Computed properties of Fe4AlGe3 (Im-3m)

Fe4AlGe3 was derived from FeSi (Pm-3m) by replacing Si by Ge, then replacing Ge by Al, then replacing 75% of the Al by Ge in an ordered pattern.

How was it computed?
We optimised the atoms and lattice with plane-wave PBEsol in our DFT code, keeping the symmetry. For comparison we relaxed it with the hybrid HSE06 (our DFT code), the machine-learned potential MACE-MPA-0 and r2SCAN (VASP).

Computing times, on virtual CPUs of a shared AMD EPYC server
Method | k-points | One run
PBEsol (our DFT code) | 10×10×10 | 20 s on 1 CPU
r2SCAN (VASP) | 10×10×10 | not given
HSE06 (our DFT code) | 8×8×8 | 28 s on 8 CPUs
RPA@PBEsol (VASP) | n/a | not given
MACE-MPA-0 | n/a | under 1 s on 1 CPU
PBEsol+DMFT (w2dynamics) | 14×14×14 | not given
One run is the wall time to compute the 8-atom cell from scratch, at fixed geometry with those k-points, plus any analysis of its bands, orbitals and charges, which differs between methods. The RPA's time for a cell covers about twenty starts of its program, on the primitive cell and several k-meshes, which count as one run. DMFT's k-points and times are for primitive cells, which can have fewer atoms, and one run covers its bands and all the iterations of its loop.

The properties listed below are for a state with no moment on Fe. HSE06 tends to make a metal's bands too wide and its moments too large, so a GGA is often nearer to measurement. The density of states is a broadened average over interpolated bands, and can be 20% or more from the value at the Fermi level itself.

What does the calculation predict?
Property | PBEsol | HSE06 | MACE-MPA-0 | r2SCAN
Formation energy (eV/atom) | −0.212 | 0.430 | −0.078 | 0.130
Volume per atom (Å³) | 11.40 | 11.18 | 11.63 | 11.42
Bulk modulus (GPa) | 210 | 229 | 196 | n/a
Density of states within 0.4 eV of E_F (states/eV per atom) | 0.65 | 0.17 | n/a | 0.43
Shear modulus (GPa) | 97 | 106 | 88 | n/a
Debye temperature from elasticity (K) | 498 | 520 | 478 | n/a

It has no band gap in PBEsol, and the states at the Fermi level are mainly Fe d. It has none in HSE06 either. Dynamical mean-field theory (PBEsol+DMFT in w2dynamics; U = 6.6 eV and J = 0.82 eV on Fe d) describes the paramagnet at 600 K. Such results depend on U and J. The paramagnet is a Fermi liquid. It has a mass enhancement of 1.3 and no large unscreened d moment.

What is known of its stability?
At 0 K, PBEsol finds no imaginary vibration at the zone centre. Its PBEsol energy of mixing from FeAl and FeGe in the Pm-3m structure is −42 meV/atom. The RPA's numerical error is about 5 meV per atom in a crystal with a clear gap and 15 in one without (40 in a magnetic metal), or at times three times that, so it doesn't resolve smaller differences. Its formation energies count from magnetic elements whose own energies can be 0.1 to 0.2 eV per atom off. In RPA@PBEsol (VASP), at the PBEsol geometry and so with some strain energy, this crystal's formation energy from the elements is −0.022 eV/atom, and its energy of mixing from FeAl and FeGe in the Pm-3m structure is −33.2 meV/atom.

Where are the atoms?
The crystal is cubic (Im-3m). Its primitive cell in POSCAR format:
Fe4AlGe3
1.0
2.8354 2.8354 2.8354
-2.8354 2.8354 -2.8354
-2.8354 -2.8354 2.8354
Ge Al Fe
3 1 4
Direct
0.5 0 0
0.5 0.5 0.5
0 0 0.5
0 0.5 0
0 0 0
0 0.5 0.5
0.5 0 0.5
0.5 0.5 0